Orthorhombic Cs2Sn2Br3I3 from first principles

Cs2Sn2Br3I3 was derived from Cs2Pb2Br3I3 (Cmmm; itself made from CsPbI3 by substitution) by replacing Pb by Sn.

The DFT code relaxed the cell in PBEsol, with the DFT code's soft PAW datasets, plane waves to 420 eV, Gaussian smearing of 0.02 eV. A copy was also relaxed with the machine-learned potential PET-OMat-S and r2SCAN.

Computing times, on virtual CPUs of a shared Intel Xeon (Granite Rapids) server
Method | k-points | One run
PBEsol | 3×3×5 | 31 s on 1 CPU
r2SCAN | 3×3×5 | 55 s on 1 CPU
PET-OMat-S | n/a | under 1 s on 1 CPU
One run is the wall time to compute the 10-atom cell from scratch, at fixed geometry with those k-points, plus any analysis of its bands, orbitals and charges, which differs between methods.

A machine-learned potential finds that this structure, once disturbed, distorts and gains at least 8 meV per atom. Spin-orbit coupling is left out of the properties listed below, though the crystal holds I. The formation energy's elemental references include the Br2 molecule and the I2 molecule.

Property | Method and value
Band gap (eV) | PBEsol gives 0.11, r2SCAN gives 0.46
Formation energy (eV/atom) | PBEsol gives −1.242, PET-OMat-S gives −1.222, r2SCAN gives −1.331
Volume per atom (Å³) | PBEsol gives 42.36, PET-OMat-S gives 45.67, r2SCAN gives 43.96
Bulk modulus (GPa) | PBEsol gives 19
Harmonic-mean electron mass (m_e) | r2SCAN gives 0.087
Harmonic-mean hole mass (m_e) | r2SCAN gives 0.05

The PBEsol gap is so narrow that the bands may be crossed or inverted.

At 0 K, PBEsol finds a vibration that is very soft or unstable.

data_Cs2Sn2Br3I3
_symmetry_space_group_name_H-M 'Cmmm'
_symmetry_Int_Tables_number 65
_cell_length_a 11.959
_cell_length_b 12.352
_cell_length_c 5.735
_cell_angle_alpha 90
_cell_angle_beta 90
_cell_angle_gamma 90
loop_
_atom_site_label
_atom_site_fract_x
_atom_site_fract_y
_atom_site_fract_z
Br1 0.2733 0 0.5
Br2 0 0.5 0
I1 0 0 0
I2 0.25 0.25 0
Cs1 0 0.2808 0.5
Sn1 0.2559 0 0

Sn has 3 Br at 2.88 to 2.92 and 3 I at 3.06 to 3.09 Å.